Crystal record: Zr3TiGe4Si4 (C222)

Zr3TiGe4Si4 was modelled from TiGeSi (F222; itself made from TiSi2 by substitution) by replacing 75% of the Ti by Zr in an ordered pattern.

We optimised the atoms and lattice with plane-wave r2SCAN, keeping the symmetry. For comparison we relaxed it with PBEsol and the machine-learned potential PET-OMat-S.

Computing times, on virtual CPUs of a shared Intel Xeon (Granite Rapids) server
Method | k-points | One run
r2SCAN | 6×5×5 | 3.4 min on 1 CPU
PBEsol | 6×5×5 | 1.9 min on 1 CPU
r2SCAN+rVV10+SOC | 6×5×5 | 7.6 min on 2 CPUs
PET-OMat-S | n/a | under 1 s on 1 CPU
One run is the wall time to compute the 12-atom cell from scratch, at fixed geometry with those k-points, plus any analysis of its bands, orbitals and charges, which differs between methods.

The density of states is a broadened average over interpolated bands, and can be 20% or more from the value at the Fermi level itself. The k-mesh alone can make changes of about 3% in the density of states, so its trend here is hardly resolved.

data_Zr3TiGe4Si4
_symmetry_space_group_name_H-M 'C222'
_symmetry_Int_Tables_number 21
_cell_length_a 8.761
_cell_length_b 8.973
_cell_length_c 5.114
_cell_angle_alpha 90
_cell_angle_beta 90
_cell_angle_gamma 90
loop_
_atom_site_label
_atom_site_fract_x
_atom_site_fract_y
_atom_site_fract_z
Si1 0.1606 0 0
Si2 0.3466 0 0.5
Zr1 0.25 0.25 0.2513
Zr2 0 0 0.5
Ti1 0 0.5 0
Ge1 0.09 0.7443 0.2454

Formation energy (eV/atom): r2SCAN gives −0.487, PBEsol gives −0.615, PET-OMat-S gives −0.509
Volume per atom (Å³): r2SCAN gives 16.75, PBEsol gives 16.36, PET-OMat-S gives 17.02
Bulk modulus (GPa): PET-OMat-S gives 116
Density of states within 0.4 eV of E_F (states/eV per atom): r2SCAN gives 0.32, PBEsol gives 0.34

It has no band gap in r2SCAN, and the states at the Fermi level are mainly Zr d and Ti d.

At 0 K, PET-OMat-S finds no imaginary vibration in a supercell of 24 atoms. Its r2SCAN energy of mixing from TiGeSi and ZrGeSi in the F222 structure is +16 meV/atom.